Relaxed structures from a DFT study of Pb on C's site in SiC (F-43m)

They can include metastable forms and reference structures, such as a clean host or a free molecule. Learned potentials proposed many of the starting structures, and made any amorphous part.

A periodic cell (C35PbSi36), relaxed in r2SCAN:
72
Lattice="0 -4.3567 8.7134 8.7134 0 4.3567 -4.3567 8.7134 0" pbc="T T T"
Pb 1.089 1.089 1.091
C -1.171 3.362 1.086
Si -2.231 4.414 2.187
Si 0.043 6.473 2.177
Si 2.426 -0.249 2.428
Si -0.239 2.442 2.423
C 3.358 1.091 3.348
C 1.1 3.359 3.342
C -1.092 5.442 3.288
C 3.263 5.435 3.261
C 1.093 7.604 3.264
C 1.086 -1.17 3.36
C -1.155 1.099 3.351
Si 0 0.008 4.369
Si 4.419 0.002 4.401
Si 2.191 2.2 4.355
Si 6.528 2.191 4.357
Si -0.004 4.39 4.413
Si 4.354 4.366 4.355
Si -2.178 6.491 4.42
Si 2.15 6.483 4.353
C 3.287 -1.086 5.45
C 1.092 1.126 5.411
C 3.28 3.277 5.45
C 5.412 5.479 5.449
C 3.185 7.551 5.449
C 5.484 1.101 5.475
C -1.096 3.272 5.457
C -3.278 5.415 5.484
C 1.094 5.439 5.458
Si -0.01 -2.178 6.526
Si 6.547 0.01 6.548
Si 2.187 0.056 6.477
Si -0.003 2.184 6.528
Si 4.372 2.195 6.537
Si -2.188 4.343 6.546
Si 2.183 4.354 6.542
Si 0.049 6.537 6.509
Si 4.338 6.538 6.547
C 1.087 -1.003 7.529
C -1.023 5.441 7.545
C 5.458 -1.081 7.619
C -1.09 1.092 7.614
C 3.282 1.099 7.606
C -3.279 3.177 7.553
C 1.09 3.257 7.616
C 5.437 3.285 7.638
C 3.259 5.444 7.636
Si 2.419 -1.924 8.464
Si 6.528 -2.174 8.71
Si 0 0.012 8.701
Si 4.408 0.04 8.698
Si -2.186 2.166 8.711
Si 2.179 2.165 8.697
Si -0.005 4.347 8.696
Si 4.342 4.356 8.727
Si 6.501 2.192 8.759
C 5.41 -3.269 9.768
C 7.616 -1.088 9.8
C 3.356 -1.013 9.798
C 1.119 1.053 9.791
C 5.449 1.09 9.799
C -1.011 3.176 9.799
C 3.249 3.253 9.792
Si 2.122 4.35 10.837
Si 4.369 -2.175 10.885
Si 2.194 -0.005 10.885
Si 6.534 0.004 10.889
Si 4.341 2.13 10.854
C 7.531 -3.267 11.895
C 5.445 -1.08 11.981
Si 4.104 4.115 12.824

A periodic cell (C35PbSi36, charge +2), relaxed in r2SCAN:
72
Lattice="0 -4.3567 8.7134 8.7134 0 4.3567 -4.3567 8.7134 0" pbc="T T T"
C -1.181 3.354 1.077
Pb 1.185 1.127 1.163
Si -2.238 4.414 2.189
Si 0.06 6.466 2.177
Si 2.445 -0.29 2.448
Si -0.34 2.408 2.414
C 3.357 1.08 3.345
C 1.105 3.284 3.276
C -1.084 5.435 3.281
C 3.267 5.436 3.264
C 1.105 7.611 3.269
C 1.09 -1.178 3.366
C -1.18 1.085 3.369
Si 2.161 6.488 4.335
Si -0.001 0.002 4.382
Si 4.419 -0.005 4.41
Si 2.195 2.178 4.361
Si 6.496 2.2 4.363
Si -0.005 4.366 4.382
Si 4.353 4.356 4.358
Si -2.172 6.481 4.423
C 3.29 -1.095 5.449
C 1.089 1.121 5.413
C 3.278 3.268 5.444
C 1.132 5.434 5.427
C 5.41 5.474 5.449
C 5.474 1.1 5.478
C -1.094 3.264 5.451
C -3.276 5.411 5.48
C 3.248 7.626 5.467
Si -0.001 -2.164 6.5
Si 2.188 0.059 6.471
Si 0 2.18 6.531
Si 4.362 2.191 6.541
Si 2.195 4.344 6.537
Si -2.169 4.354 6.524
Si 0.065 6.53 6.488
Si 6.517 0.019 6.567
Si 4.356 6.527 6.56
C 1.082 -1.009 7.52
C -0.996 5.428 7.524
C 5.449 -1.091 7.62
C -1.096 1.092 7.615
C 3.279 1.091 7.612
C -3.264 3.265 7.638
C 1.097 3.254 7.613
C 5.436 3.279 7.638
C 3.259 5.446 7.63
Si 2.419 -1.951 8.378
Si 6.532 -2.174 8.706
Si 0.002 0.018 8.7
Si 4.384 0.024 8.699
Si -2.171 2.153 8.737
Si 2.183 2.166 8.696
Si 0.016 4.337 8.696
Si 4.345 4.358 8.72
Si 6.48 2.19 8.773
C 5.423 -3.267 9.774
C 3.316 -1.072 9.798
C 7.607 -1.088 9.799
C 1.125 1.051 9.788
C 5.423 1.093 9.838
C -0.999 3.17 9.805
C 3.255 3.263 9.8
Si 2.121 4.347 10.832
Si 4.375 -2.193 10.89
Si 2.19 -0.012 10.867
Si 6.53 -0.003 10.899
Si 4.322 2.141 10.865
C 7.557 -3.237 11.923
C 5.434 -1.084 11.977
Si 4.033 4.117 12.774

A periodic cell (C35PbSi36, charge +2, atomic moments summing to 1.3 μB), relaxed in r2SCAN:
72
Lattice="0 -4.3567 8.7134 8.7134 0 4.3567 -4.3567 8.7134 0" pbc="T T T"
Pb 1.094 1.137 1.085
C -1.161 3.341 1.089
Si -2.237 4.409 2.192
Si 0.046 6.476 2.179
Si 2.462 -0.286 2.453
Si -0.308 2.438 2.479
C 1.078 -1.137 3.325
C 3.324 1.1 3.314
C 1.096 3.331 3.324
C -1.093 5.447 3.28
C 3.263 5.436 3.262
C 1.093 7.613 3.262
C -1.183 1.087 3.37
Si 2.151 6.483 4.342
Si -0.012 0.012 4.384
Si 4.415 -0.001 4.398
Si 2.182 2.195 4.371
Si 6.515 2.192 4.364
Si -0.009 4.388 4.408
Si 4.352 4.356 4.355
Si -2.173 6.495 4.414
C 3.285 -1.084 5.443
C 1.085 1.117 5.423
C 3.277 3.271 5.447
C 1.114 5.439 5.442
C 5.416 5.47 5.443
C 5.468 1.103 5.467
C -1.096 3.27 5.456
C -3.277 5.427 5.47
C 3.208 7.579 5.456
Si -0.002 -2.174 6.517
Si 2.191 0.055 6.484
Si -0.003 2.184 6.536
Si 4.363 2.195 6.539
Si -2.176 4.354 6.529
Si 2.19 4.351 6.539
Si 0.067 6.54 6.49
Si 4.341 6.524 6.541
Si 6.525 0.014 6.552
C -0.996 5.433 7.526
C 5.454 -1.084 7.62
C 1.088 -1.029 7.553
C -1.089 1.088 7.62
C 3.28 1.096 7.612
C -3.267 3.212 7.578
C 1.096 3.257 7.616
C 5.434 3.281 7.639
C 3.262 5.447 7.631
Si 2.482 -1.928 8.412
Si 6.536 -2.172 8.707
Si 0.002 0.013 8.708
Si 4.404 0.041 8.698
Si -2.184 2.153 8.713
Si 2.182 2.17 8.698
Si 0.021 4.352 8.689
Si 4.342 4.359 8.721
Si 6.48 2.194 8.775
C 5.427 -3.263 9.776
C 7.617 -1.091 9.806
C 3.34 -1.033 9.803
C 1.112 1.062 9.79
C 5.438 1.087 9.824
C -1.031 3.205 9.789
C 3.255 3.259 9.797
Si 2.13 4.348 10.837
Si 4.382 -2.172 10.882
Si 2.185 -0.002 10.882
Si 6.535 -0.002 10.898
Si 4.331 2.132 10.855
C 7.564 -3.257 11.929
C 5.444 -1.086 11.983
Si 4.074 4.08 12.796

A periodic cell (C35PbSi36, charge +4), relaxed in r2SCAN:
72
Lattice="0 -4.3567 8.7134 8.7134 0 4.3567 -4.3567 8.7134 0" pbc="T T T"
Pb 1.09 1.19 1.091
C -1.15 3.324 1.093
Si -2.243 4.405 2.197
Si 0.051 6.474 2.182
Si 2.508 -0.333 2.487
Si -0.363 2.427 2.518
C 1.069 -1.096 3.284
C 3.283 1.108 3.273
C 1.093 3.303 3.304
C 3.263 5.434 3.261
C -1.094 5.45 3.274
C 1.093 7.62 3.26
C -1.21 1.077 3.388
Si 2.148 6.477 4.327
Si -0.022 0.017 4.397
Si 4.414 -0.007 4.4
Si 2.171 2.19 4.385
Si 6.505 2.196 4.371
Si 4.35 4.346 4.354
Si -0.015 4.384 4.403
Si -2.163 6.496 4.414
C 3.283 -1.082 5.439
C 1.077 1.107 5.435
C 3.273 3.265 5.442
C 1.131 5.436 5.428
C 5.419 5.461 5.437
C 5.452 1.107 5.459
C -1.097 3.267 5.456
C -3.277 5.44 5.457
C 3.235 7.611 5.461
Si 0.007 -2.169 6.511
Si 2.197 0.056 6.493
Si -0.004 2.185 6.544
Si 4.354 2.197 6.54
Si 2.197 4.347 6.538
Si -2.166 4.366 6.514
Si 0.085 6.541 6.475
Si 4.345 6.512 6.533
Si 6.507 0.02 6.555
C -0.97 5.426 7.509
C 1.09 -1.054 7.583
C 5.453 -1.086 7.62
C -1.088 1.087 7.627
C 3.279 1.094 7.618
C -3.255 3.253 7.609
C 1.101 3.259 7.616
C 5.43 3.278 7.64
C 3.265 5.452 7.625
Si 2.537 -1.935 8.37
Si 6.547 -2.168 8.705
Si 0 0.016 8.716
Si 4.4 0.042 8.694
Si -2.184 2.142 8.716
Si 2.183 2.174 8.696
Si 0.044 4.357 8.684
Si 4.341 4.364 8.714
Si 6.461 2.196 8.79
C 5.444 -3.256 9.784
C 3.321 -1.052 9.807
C 7.62 -1.092 9.812
C 1.106 1.071 9.789
C 5.428 1.084 9.847
C -1.052 3.237 9.778
C 3.26 3.265 9.799
Si 2.134 4.343 10.833
Si 4.394 -2.169 10.879
Si 2.177 0 10.879
Si 6.538 -0.006 10.908
Si 4.317 2.128 10.851
C 7.606 -3.244 11.97
C 5.445 -1.092 11.985
Si 4.033 4.034 12.756

A periodic cell (C35PbSi36, charge +4, atomic moments summing to 1.2 μB), relaxed in r2SCAN:
72
Lattice="0 -4.3567 8.7134 8.7134 0 4.3567 -4.3567 8.7134 0" pbc="T T T"
Pb 1.134 1.126 1.128
C -1.155 3.337 1.075
Si -2.247 4.417 2.196
Si 0.056 6.47 2.182
Si 2.487 -0.338 2.486
Si -0.358 2.489 2.479
C 1.078 -1.148 3.334
C -1.152 1.089 3.335
C 3.315 1.091 3.307
C 1.102 3.292 3.285
C -1.088 5.442 3.279
C 3.265 5.433 3.262
C 1.1 7.615 3.267
Si 2.148 6.477 4.334
Si -0.004 0.008 4.39
Si 4.415 -0.007 4.403
Si 2.184 2.182 4.377
Si 6.499 2.195 4.363
Si 4.351 4.347 4.356
Si -0.016 4.384 4.405
Si -2.17 6.484 4.423
C 3.283 -1.088 5.448
C 1.079 1.118 5.425
C 3.271 3.267 5.442
C 1.122 5.435 5.444
C 5.416 5.464 5.439
C 5.46 1.105 5.463
C -1.097 3.27 5.459
C -3.279 5.426 5.469
C 3.249 7.618 5.464
Si -0.001 -2.168 6.501
Si 6.513 0.022 6.546
Si 2.194 0.069 6.475
Si -0.003 2.186 6.542
Si 4.358 2.196 6.536
Si 2.196 4.343 6.544
Si -2.18 4.362 6.52
Si 0.068 6.547 6.492
Si 4.353 6.512 6.548
C 5.458 -1.083 7.621
C 1.077 -1.025 7.553
C -1.094 1.093 7.619
C 3.276 1.096 7.615
C -3.258 3.254 7.62
C 1.094 3.262 7.618
C 5.435 3.278 7.636
C -1.025 5.436 7.562
C 3.263 5.447 7.628
Si 2.479 -1.872 8.359
Si 6.544 -2.171 8.707
Si -0.001 0.031 8.704
Si 4.398 0.041 8.688
Si -2.178 2.144 8.724
Si 2.18 2.175 8.697
Si 0.032 4.349 8.703
Si 4.342 4.362 8.717
Si 6.478 2.203 8.774
C 5.438 -3.259 9.782
C 3.303 -1.068 9.806
C 7.616 -1.085 9.802
C 1.113 1.066 9.787
C 5.439 1.085 9.83
C -1.025 3.201 9.792
C 3.26 3.263 9.799
Si 4.321 2.129 10.848
Si 2.129 4.343 10.832
Si 4.388 -2.184 10.887
Si 2.179 0.006 10.873
Si 6.539 -0.007 10.904
C 7.59 -3.241 11.953
C 5.439 -1.088 11.978
Si 4.023 4.051 12.745

A periodic cell (C35PbSi36, charge -2), relaxed in r2SCAN:
72
Lattice="0 -4.3567 8.7134 8.7134 0 4.3567 -4.3567 8.7134 0" pbc="T T T"
Pb 1.086 1.064 1.082
C -1.174 3.358 1.079
Si -2.229 4.402 2.191
Si 0.032 6.48 2.185
Si 2.445 -0.281 2.446
Si -0.252 2.441 2.424
C 3.346 1.096 3.343
C 1.099 3.35 3.333
C -1.097 5.438 3.282
C 3.259 5.428 3.256
C 1.087 7.602 3.259
C 1.07 -1.172 3.351
C -1.157 1.091 3.353
Si 2.187 2.202 4.343
Si 6.531 2.195 4.344
Si 4.343 4.352 4.343
Si 2.152 6.489 4.336
Si -0.01 0 4.358
Si 4.403 -0.011 4.384
Si -0.013 4.376 4.395
Si -2.177 6.501 4.402
C 3.278 -1.09 5.446
C 1.088 1.12 5.411
C 3.273 3.271 5.448
C 1.089 5.436 5.447
C 5.405 5.471 5.445
C 5.483 1.095 5.468
C -1.1 3.266 5.454
C -3.281 5.413 5.474
C 3.184 7.542 5.453
Si -0.018 -2.175 6.528
Si 2.185 0.04 6.488
Si -0.012 2.185 6.531
Si 4.366 2.195 6.536
Si -2.188 4.335 6.546
Si 2.178 4.346 6.541
Si 0.039 6.542 6.505
Si 4.33 6.538 6.548
Si 6.551 0 6.551
C 1.074 -1.015 7.531
C -3.275 3.173 7.547
C -1.03 5.434 7.532
C 5.453 -1.087 7.612
C -1.096 1.084 7.608
C 3.275 1.098 7.601
C 1.085 3.254 7.612
C 5.433 3.276 7.632
C 3.253 5.435 7.631
Si 2.426 -1.923 8.447
Si 6.522 -2.174 8.699
Si -0.009 -0.002 8.692
Si 4.393 0.03 8.684
Si -2.188 2.167 8.698
Si 2.175 2.17 8.687
Si -0.022 4.336 8.683
Si 4.335 4.346 8.713
Si 6.499 2.192 8.751
C 5.399 -3.274 9.764
C 7.61 -1.095 9.793
C 3.347 -1.017 9.794
C 1.115 1.051 9.788
C 5.439 1.085 9.793
C -1.02 3.166 9.785
C 3.246 3.25 9.781
Si 2.123 4.338 10.842
Si 4.356 -2.171 10.888
Si 2.192 -0.019 10.885
Si 6.532 -0.009 10.89
Si 4.33 2.135 10.857
C 7.53 -3.264 11.886
C 5.44 -1.088 11.976
Si 4.074 4.082 12.793

A periodic cell (C35PbSi36, charge -1, atomic moments summing to 0.3 μB), relaxed in r2SCAN:
72
Lattice="0 -4.3567 8.7134 8.7134 0 4.3567 -4.3567 8.7134 0" pbc="T T T"
Pb 1.091 1.077 1.089
C -1.17 3.362 1.085
Si -2.226 4.41 2.192
Si 0.04 6.48 2.184
Si 2.437 -0.261 2.438
Si -0.243 2.444 2.427
C 3.355 1.097 3.348
C 1.102 3.357 3.34
C -1.092 5.443 3.287
C 3.264 5.435 3.262
C 1.093 7.605 3.264
C 1.081 -1.168 3.358
C -1.154 1.097 3.354
Si 2.154 6.489 4.347
Si -0.003 0.006 4.366
Si 4.414 -0.002 4.395
Si 2.192 2.203 4.352
Si 6.532 2.195 4.353
Si -0.006 4.385 4.406
Si 4.351 4.362 4.352
Si -2.175 6.499 4.413
C 1.093 1.125 5.414
C 3.286 -1.085 5.45
C 5.486 1.101 5.474
C -1.095 3.272 5.458
C 3.279 3.277 5.451
C -3.276 5.417 5.482
C 1.094 5.441 5.455
C 5.412 5.478 5.45
C 3.188 7.55 5.454
Si -0.011 -2.174 6.53
Si 2.189 0.05 6.486
Si -0.005 2.188 6.532
Si 4.371 2.198 6.539
Si -2.184 4.342 6.549
Si 2.183 4.353 6.544
Si 0.047 6.543 6.511
Si 6.551 0.007 6.552
Si 4.336 6.541 6.55
C 1.083 -1.007 7.533
C -1.023 5.44 7.541
C 5.458 -1.082 7.619
C -1.09 1.091 7.614
C 3.281 1.102 7.606
C -3.275 3.178 7.554
C 1.09 3.258 7.617
C 5.437 3.283 7.638
C 3.258 5.442 7.636
Si 2.425 -1.921 8.457
Si 6.528 -2.171 8.707
Si -0.002 0.007 8.699
Si 4.403 0.038 8.694
Si -2.184 2.17 8.707
Si 2.18 2.171 8.695
Si -0.01 4.344 8.692
Si 4.341 4.354 8.723
Si 6.503 2.195 8.757
C 5.408 -3.269 9.77
C 7.616 -1.089 9.8
C 3.354 -1.012 9.799
C 1.12 1.055 9.792
C 5.447 1.09 9.799
C -1.013 3.174 9.795
C 3.25 3.254 9.79
Si 2.126 4.347 10.843
Si 4.365 -2.17 10.89
Si 2.196 -0.009 10.888
Si 6.536 0 10.893
Si 4.338 2.136 10.859
C 7.534 -3.264 11.895
C 5.446 -1.081 11.981
Si 4.096 4.106 12.816

A periodic cell (C35PbSi36, charge +1, atomic moments summing to 0.6 μB), relaxed in r2SCAN:
72
Lattice="0 -4.3567 8.7134 8.7134 0 4.3567 -4.3567 8.7134 0" pbc="T T T"
Pb 1.132 1.111 1.128
C -1.178 3.361 1.081
Si -2.235 4.416 2.188
Si 0.052 6.472 2.177
Si 2.431 -0.275 2.434
Si -0.292 2.428 2.417
C 3.351 1.086 3.34
C 1.099 3.326 3.31
C -1.088 5.441 3.284
C 3.265 5.439 3.263
C 1.099 7.611 3.267
C 1.086 -1.174 3.363
C -1.168 1.094 3.358
Si 2.158 6.491 4.348
Si -0.001 0.007 4.376
Si 4.416 0.001 4.403
Si 2.19 2.191 4.357
Si 6.511 2.197 4.362
Si -0.002 4.381 4.397
Si 4.352 4.362 4.356
Si -2.176 6.486 4.421
C 3.287 -1.089 5.449
C 1.09 1.126 5.412
C 3.277 3.273 5.446
C 1.113 5.44 5.442
C 5.409 5.477 5.449
C 5.477 1.102 5.475
C -1.094 3.27 5.453
C -3.277 5.414 5.482
C 3.215 7.59 5.459
Si -0.005 -2.17 6.512
Si 2.187 0.061 6.474
Si -0.002 2.184 6.529
Si 4.365 2.195 6.539
Si -2.178 4.349 6.534
Si 2.187 4.351 6.538
Si 0.056 6.536 6.498
Si 6.529 0.016 6.558
Si 4.345 6.533 6.554
C 1.083 -1.003 7.523
C -1.011 5.436 7.534
C 5.452 -1.085 7.62
C -1.093 1.093 7.614
C 3.28 1.097 7.61
C -3.271 3.219 7.592
C 1.094 3.257 7.615
C 5.436 3.283 7.638
C 3.258 5.446 7.633
Si 2.418 -1.935 8.417
Si 6.53 -2.172 8.708
Si 0.001 0.018 8.701
Si 4.395 0.034 8.701
Si -2.179 2.158 8.724
Si 2.183 2.169 8.699
Si 0.006 4.344 8.696
Si 4.343 4.358 8.723
Si 6.491 2.191 8.766
C 5.419 -3.268 9.773
C 7.611 -1.087 9.8
C 3.334 -1.042 9.796
C 1.123 1.054 9.79
C 5.436 1.093 9.818
C -1.005 3.173 9.8
C 3.253 3.26 9.799
Si 2.126 4.352 10.839
Si 4.372 -2.183 10.886
Si 2.193 -0.005 10.877
Si 6.532 0.002 10.894
Si 4.336 2.139 10.863
C 7.55 -3.251 11.916
C 5.438 -1.081 11.978
Si 4.083 4.124 12.811

A periodic cell (C35PbSi36, charge +3, atomic moments summing to 0.6 μB), relaxed in r2SCAN:
72
Lattice="0 -4.3567 8.7134 8.7134 0 4.3567 -4.3567 8.7134 0" pbc="T T T"
Pb 1.123 1.158 1.133
C -1.167 3.34 1.086
Si -2.242 4.408 2.194
Si 0.054 6.467 2.179
Si 2.465 -0.32 2.459
Si -0.353 2.419 2.468
C 1.078 -1.148 3.332
C 3.315 1.09 3.302
C 1.097 3.295 3.292
C -1.09 5.44 3.278
C 3.265 5.431 3.262
C 1.1 7.612 3.263
C -1.196 1.08 3.379
Si 2.153 6.478 4.331
Si -0.013 0.007 4.388
Si 4.413 -0.007 4.397
Si 2.181 2.182 4.37
Si 6.504 2.197 4.369
Si 4.352 4.348 4.356
Si -0.011 4.375 4.395
Si -2.169 6.487 4.418
C 3.288 -1.089 5.442
C 1.082 1.113 5.422
C 3.274 3.264 5.441
C 1.132 5.433 5.43
C 5.414 5.465 5.442
C 5.461 1.101 5.463
C -1.096 3.265 5.457
C -3.276 5.424 5.471
C 3.24 7.612 5.467
Si 0.006 -2.167 6.509
Si 2.194 0.058 6.478
Si -0.001 2.181 6.537
Si 4.359 2.193 6.538
Si 2.196 4.343 6.538
Si -2.166 4.362 6.522
Si 0.077 6.537 6.481
Si 4.351 6.515 6.548
Si 6.512 0.02 6.557
C 1.09 -1.026 7.546
C -0.979 5.428 7.518
C 5.455 -1.088 7.62
C -1.091 1.087 7.621
C 3.28 1.094 7.613
C -3.257 3.256 7.623
C 1.1 3.254 7.615
C 5.431 3.278 7.64
C 3.262 5.445 7.629
Si 2.487 -1.933 8.367
Si 6.541 -2.173 8.707
Si 0.002 0.012 8.707
Si 4.395 0.036 8.694
Si -2.176 2.145 8.726
Si 2.183 2.167 8.697
Si 0.031 4.345 8.691
Si 4.344 4.36 8.72
Si 6.471 2.194 8.781
C 5.436 -3.264 9.782
C 3.324 -1.057 9.8
C 7.615 -1.093 9.807
C 1.115 1.058 9.788
C 5.428 1.087 9.842
C -1.021 3.197 9.791
C 3.258 3.261 9.801
Si 2.131 4.343 10.836
Si 4.383 -2.181 10.882
Si 2.182 -0.009 10.872
Si 6.535 -0.007 10.904
Si 4.32 2.132 10.857
C 7.591 -3.245 11.955
C 5.44 -1.092 11.98
Si 4.037 4.064 12.771

A periodic cell (C35PbSi36, charge +3, atomic moments summing to 1.8 μB), relaxed in r2SCAN:
72
Lattice="0 -4.3567 8.7134 8.7134 0 4.3567 -4.3567 8.7134 0" pbc="T T T"
Pb 1.088 1.082 1.092
C -1.143 3.327 1.08
Si -2.238 4.407 2.194
Si 0.047 6.472 2.182
Si 2.48 -0.302 2.479
Si -0.297 2.484 2.474
C 1.081 -1.145 3.327
C -1.135 1.088 3.324
C 3.328 1.095 3.32
C 1.103 3.323 3.317
C -1.091 5.44 3.281
C 3.265 5.43 3.261
C 1.093 7.607 3.264
Si 2.144 6.473 4.344
Si 0.001 0.005 4.386
Si 4.419 -0.007 4.404
Si 2.187 2.188 4.378
Si 6.512 2.183 4.357
Si 4.353 4.349 4.354
Si -0.011 4.388 4.415
Si -2.172 6.485 4.418
C 3.282 -1.09 5.449
C 1.084 1.114 5.428
C 3.276 3.269 5.447
C 5.421 5.46 5.44
C 5.469 1.1 5.466
C -1.095 3.268 5.458
C -3.279 5.422 5.467
C 1.103 5.432 5.456
C 3.214 7.573 5.452
Si -0.007 -2.181 6.509
Si 6.526 0.009 6.539
Si 2.195 0.059 6.482
Si -0.003 2.183 6.54
Si 4.363 2.192 6.536
Si -2.189 4.348 6.526
Si 2.19 4.345 6.545
Si 0.059 6.544 6.502
Si 4.345 6.512 6.54
C 5.459 -1.085 7.621
C 1.08 -1.035 7.562
C -1.09 1.088 7.619
C 3.279 1.094 7.613
C -3.269 3.205 7.576
C 1.091 3.259 7.619
C 5.439 3.275 7.635
C -1.042 5.436 7.571
C 3.264 5.442 7.63
Si 2.474 -1.877 8.411
Si 6.541 -2.176 8.707
Si 0.001 0.025 8.706
Si 4.408 0.042 8.691
Si -2.185 2.146 8.712
Si 2.18 2.171 8.698
Si 0.022 4.349 8.701
Si 4.342 4.354 8.718
Si 6.49 2.197 8.765
C 5.429 -3.264 9.776
C 7.621 -1.09 9.801
C 3.327 -1.042 9.807
C 1.111 1.064 9.789
C 5.452 1.08 9.81
C -1.036 3.205 9.792
C 3.257 3.254 9.794
Si 4.334 2.123 10.844
Si 2.127 4.341 10.832
Si 4.388 -2.18 10.886
Si 2.185 0.008 10.882
Si 6.541 -0.007 10.897
C 7.562 -3.262 11.923
C 5.447 -1.088 11.98
Si 4.054 4.061 12.77

A periodic cell (C35PbSi36, charge +6), relaxed in r2SCAN:
72
Lattice="0 -4.3567 8.7134 8.7134 0 4.3567 -4.3567 8.7134 0" pbc="T T T"
Pb 1.08 1.122 1.083
C -1.103 3.287 1.066
Si -2.25 4.411 2.201
Si 0.051 6.477 2.186
Si 2.529 -0.349 2.526
Si -0.378 2.554 2.549
C 1.07 -1.105 3.284
C -1.106 1.078 3.289
C 3.286 1.108 3.285
C 1.11 3.285 3.283
C -1.09 5.443 3.274
C 3.266 5.432 3.263
C 1.092 7.618 3.266
Si 2.138 6.467 4.335
Si 0 0.007 4.4
Si 4.417 -0.008 4.407
Si 2.18 2.183 4.398
Si 6.496 2.18 4.358
Si 4.351 4.338 4.353
Si -0.019 4.394 4.422
Si -2.169 6.485 4.418
C 3.275 -1.089 5.449
C 1.074 1.108 5.444
C 3.27 3.267 5.445
C 5.429 5.449 5.432
C 5.452 1.104 5.459
C -1.095 3.269 5.46
C -3.281 5.434 5.452
C 1.112 5.431 5.456
C 3.251 7.61 5.457
Si -0.004 -2.18 6.495
Si 6.51 0.014 6.528
Si 2.201 0.072 6.483
Si 4.354 2.193 6.533
Si 2.198 4.341 6.55
Si -2.193 4.361 6.512
Si 4.351 6.498 6.532
Si 0.071 6.555 6.495
Si -0.004 2.186 6.555
C 1.065 -1.072 7.607
C 5.458 -1.083 7.622
C -1.091 1.089 7.625
C 3.274 1.093 7.624
C -3.255 3.247 7.608
C 1.09 3.269 7.623
C 5.441 3.268 7.632
C -1.072 5.435 7.605
C 3.269 5.447 7.623
Si 2.546 -1.803 8.34
Si 6.554 -2.174 8.706
Si 0.002 0.043 8.712
Si 4.412 0.05 8.685
Si -2.184 2.138 8.713
Si 2.176 2.184 8.699
Si 0.041 4.36 8.707
Si 4.34 4.36 8.711
Si 6.478 2.208 8.777
C 5.445 -3.254 9.784
C 3.284 -1.076 9.825
C 7.624 -1.087 9.802
C 1.102 1.083 9.789
C 5.454 1.076 9.824
C -1.072 3.25 9.78
C 3.266 3.26 9.798
Si 4.324 2.118 10.836
Si 2.13 4.338 10.824
Si 4.402 -2.18 10.888
Si 2.173 0.024 10.879
Si 6.547 -0.013 10.908
C 7.602 -3.246 11.961
C 5.447 -1.091 11.981
Si 4.002 4.007 12.711

A periodic cell (C35PbSi36, charge +5, atomic moments summing to 0.6 μB), relaxed in r2SCAN:
72
Lattice="0 -4.3567 8.7134 8.7134 0 4.3567 -4.3567 8.7134 0" pbc="T T T"
Pb 1.088 1.167 1.091
C -1.128 3.306 1.082
Si -2.247 4.408 2.2
Si 0.051 6.476 2.185
Si 2.518 -0.345 2.51
Si -0.373 2.493 2.54
C 1.068 -1.102 3.287
C -1.167 1.079 3.347
C 3.284 1.107 3.279
C 1.101 3.295 3.296
C -1.092 5.447 3.273
C 3.264 5.432 3.261
C 1.092 7.619 3.262
Si 2.143 6.473 4.328
Si -0.012 0.012 4.398
Si 4.416 -0.009 4.404
Si 2.176 2.185 4.392
Si 6.501 2.187 4.364
Si 4.35 4.341 4.354
Si -0.018 4.39 4.413
Si -2.165 6.489 4.417
C 3.279 -1.086 5.444
C 1.074 1.108 5.439
C 3.271 3.265 5.444
C 1.124 5.434 5.441
C 5.424 5.454 5.434
C 5.452 1.106 5.459
C -1.096 3.268 5.458
C -3.279 5.436 5.455
C 3.244 7.61 5.459
Si 0.001 -2.175 6.503
Si 6.508 0.016 6.542
Si 2.201 0.065 6.486
Si -0.004 2.186 6.55
Si 4.354 2.196 6.537
Si 2.198 4.343 6.544
Si -2.178 4.363 6.512
Si 0.079 6.547 6.483
Si 4.349 6.505 6.533
C -1.012 5.433 7.55
C 1.079 -1.06 7.592
C 5.456 -1.085 7.621
C -1.09 1.087 7.627
C 3.276 1.094 7.621
C -3.255 3.249 7.606
C 1.095 3.264 7.619
C 5.436 3.273 7.637
C 3.267 5.449 7.624
Si 2.545 -1.864 8.347
Si 6.551 -2.171 8.705
Si 0.002 0.029 8.714
Si 4.405 0.047 8.688
Si -2.184 2.141 8.715
Si 2.18 2.18 8.697
Si 0.043 4.359 8.696
Si 4.341 4.362 8.712
Si 6.468 2.2 8.784
C 5.445 -3.254 9.784
C 3.302 -1.064 9.814
C 7.622 -1.09 9.807
C 1.104 1.077 9.789
C 5.44 1.078 9.837
C -1.063 3.244 9.779
C 3.262 3.263 9.798
Si 4.319 2.123 10.842
Si 2.132 4.339 10.828
Si 4.398 -2.176 10.884
Si 2.174 0.012 10.879
Si 6.543 -0.011 10.909
C 7.605 -3.246 11.966
C 5.446 -1.092 11.983
Si 4.018 4.018 12.732
